Relaxed structures: Cs2Mg2Br3I3

The amount of Te in Cs2Mg2Br3I3 was varied, by putting it in place of one I atom (site 1 of 3) in cells of 30 and 20 atoms. In each cell the atoms and the lattice relaxed.

Te substituting for I (site 1 of 3) in Cs2Mg2Br3I3 (Pm), 11.1% Te, spin-polarized, relaxed in PBEsol (Quantum ESPRESSO):
30
Lattice="3.8386 -6.7416 6.8397 -3.902 6.7782 6.9129 -7.7467 -6.7635 0.0198" pbc="T T T"
I -1.983 -3.422 1.225
Br -7.664 -6.746 2.048
Cs -7.782 -3.353 4.648
Cs -0.09 -3.4 4.617
Br -3.988 -10.111 4.842
Br -3.954 -3.454 4.879
Br -3.828 3.492 4.896
I -5.598 0.038 5.527
Te -1.956 0 5.514
I -2.027 -6.783 5.613
I -6.069 -6.757 5.709
Mg -3.86 -11.774 6.891
Mg -3.961 -8.486 6.923
Mg -3.949 -5.04 6.95
Mg -3.71 -1.723 6.957
Mg -3.677 1.755 6.965
Mg -3.815 5.088 6.953
Br -2.137 -10.092 8.006
Br -2.101 -3.484 8.075
I 1.775 -3.398 8.133
Br -2.052 3.475 8.118
I -5.922 -3.295 8.167
Br -3.939 -6.772 8.928
Cs -0.024 -6.82 8.947
Br -3.835 0.013 8.987
Cs -0.073 0.04 9.177
Cs -7.799 0.064 9.165
Cs -3.849 -3.318 11.481
I -5.709 -6.657 12.547
I -1.988 0.04 12.522

Te substituting for I (site 1 of 3) in Cs2Mg2Br3I3 (Pm), 16.7% Te, spin-polarized, relaxed in PBEsol (Quantum ESPRESSO):
20
Lattice="7.6365 0 -0.0028 3.818 6.7801 6.8927 3.818 -6.7801 6.8927" pbc="T T T"
Br 7.668 0 2.044
Cs 3.804 0 2.167
Cs 7.626 -3.404 4.624
Cs 7.626 3.404 4.624
Br 3.788 -3.411 4.87
Br 3.788 3.411 4.87
Te 5.78 0 5.565
I 9.489 0 5.627
Mg 3.839 -5.063 6.93
Mg 3.839 5.063 6.93
Mg 3.968 -1.745 6.951
Mg 3.968 1.745 6.951
Br 5.632 -3.461 8.065
Br 5.632 3.461 8.065
I 9.461 -3.348 8.16
I 9.461 3.348 8.16
Br 11.519 0 8.959
Cs 7.631 0 9.188
I 9.601 0 12.526
I 13.333 0 12.556
